Relaxed structures: NbRu3Al2

A uniaxial stress strained NbRu3Al2 along [001]. Positive strain is tensile. The atoms and the rest of the lattice relaxed, so that the only stress is the imposed one.

NbRu3Al2 (Cmmm), +1.2% uniaxial strain along [001], relaxed in PBEsol (VASP):
{"group": "Cmmm", "cell": {"a": 4.271, "b": 12.694, "c": 3.108}, "sites": [["Al", "4i", 0, 0.3333, 0], ["Nb", "2a", 0, 0, 0], ["Ru", "2c", 0, 0.5, 0.5], ["Ru", "4j", 0, 0.1687, 0.5]]}

NbRu3Al2 (Cmmm), +2.4% uniaxial strain along [001], relaxed in PBEsol (VASP):
{"group": "Cmmm", "cell": {"a": 4.255, "b": 12.654, "c": 3.145}, "sites": [["Al", "4i", 0, 0.3331, 0], ["Nb", "2a", 0, 0, 0], ["Ru", "2c", 0, 0.5, 0.5], ["Ru", "4j", 0, 0.1687, 0.5]]}

NbRu3Al2 (Cmmm), +3.6% uniaxial strain along [001], relaxed in PBEsol (VASP):
{"group": "Cmmm", "cell": {"a": 4.239, "b": 12.615, "c": 3.182}, "sites": [["Al", "4i", 0, 0.3329, 0], ["Nb", "2a", 0, 0, 0], ["Ru", "2c", 0, 0.5, 0.5], ["Ru", "4j", 0, 0.1686, 0.5]]}

NbRu3Al2 (Cmmm), +3.6% uniaxial strain along [001], other dimensions held, relaxed in PBEsol (VASP):
{"group": "Cmmm", "cell": {"a": 4.286, "b": 12.734, "c": 3.182}, "sites": [["Al", "4i", 0, 0.3333, 0], ["Nb", "2a", 0, 0, 0], ["Ru", "2c", 0, 0.5, 0.5], ["Ru", "4j", 0, 0.1684, 0.5]]}
